Monoclinic Ba2Mg4Bi3As from first principles

This crystal was built from BaMg2Bi2 (P-3m1) by replacing 25% of the Bi by As in an ordered pattern.

Method
Structure relaxed by PBEsol in the program VASP. Relaxed separately: the machine-learned potential PET-OMAD-S.

Computing times, on virtual CPUs of a shared Intel Xeon server
Method | k-points | One run
PBEsol (VASP) | 5×5×5 | 4.4 min on 2 CPUs
PET-OMAD-S | n/a | under 1 s on 1 CPU
One run is the wall time to compute the 10-atom cell from scratch, at fixed geometry with those k-points, plus any analysis of its bands, orbitals and charges, which differs between methods.

Spin-orbit coupling is left out of the properties listed below, though the crystal holds Bi. The thermal expansion is from quasi-harmonic theory to first order, for the perfect crystal. Against 85 measured crystals, PBEsol's mean coefficient was typically 8% off in insulators and 12% in metals, mostly too low, and one time in ten a quarter off or more. The phonons were computed in supercells, with k-meshes of their own. The learned potential's expansion is only a rough guide: typically 10% off PBEsol's, and at times a third or more.

Structure
The crystal is monoclinic, Cm (No. 8), with a = 18.062 Å, b = 4.759 Å, c = 8.233 Å, β = 117.0°. Its sites are Mg 2a (0.6859, 0, 0.004), 2a (0.1849, 0, 0.535), 2a (0.3059, 0, 0.976), 2a (0.8110, 0, 0.475); Ba 2a (0.0036, 0, 0.993), 2a (0.5049, 0, 0.513); As 2a (0.1353, 0, 0.803); Bi 2a (0.6300, 0, 0.296), 2a (0.8705, 0, 0.201), 2a (0.3679, 0, 0.704).

Properties
Property | Method and value
Band gap (eV) | PBEsol gives 0.53
Formation energy (eV/atom) | PBEsol gives −0.705, PET-OMAD-S gives −0.697
Volume per atom (Å³) | PBEsol gives 31.52, PET-OMAD-S gives 31.62
Mean linear thermal expansion coefficient at 300 K (10⁻⁶/K) | PBEsol gives 14.3, PET-OMAD-S gives 15.7

In PBEsol the gap is direct in this ordered cell; the valence edge is mainly Bi p; the conduction edge is mainly Bi s, Mg s and As s.

Stability
At 0 K, PBEsol finds no imaginary vibration at the zone centre. Its PBEsol energy of mixing from BaMg2Bi2 and BaMg2As2 in the P-3m1 structure is +20 meV/atom.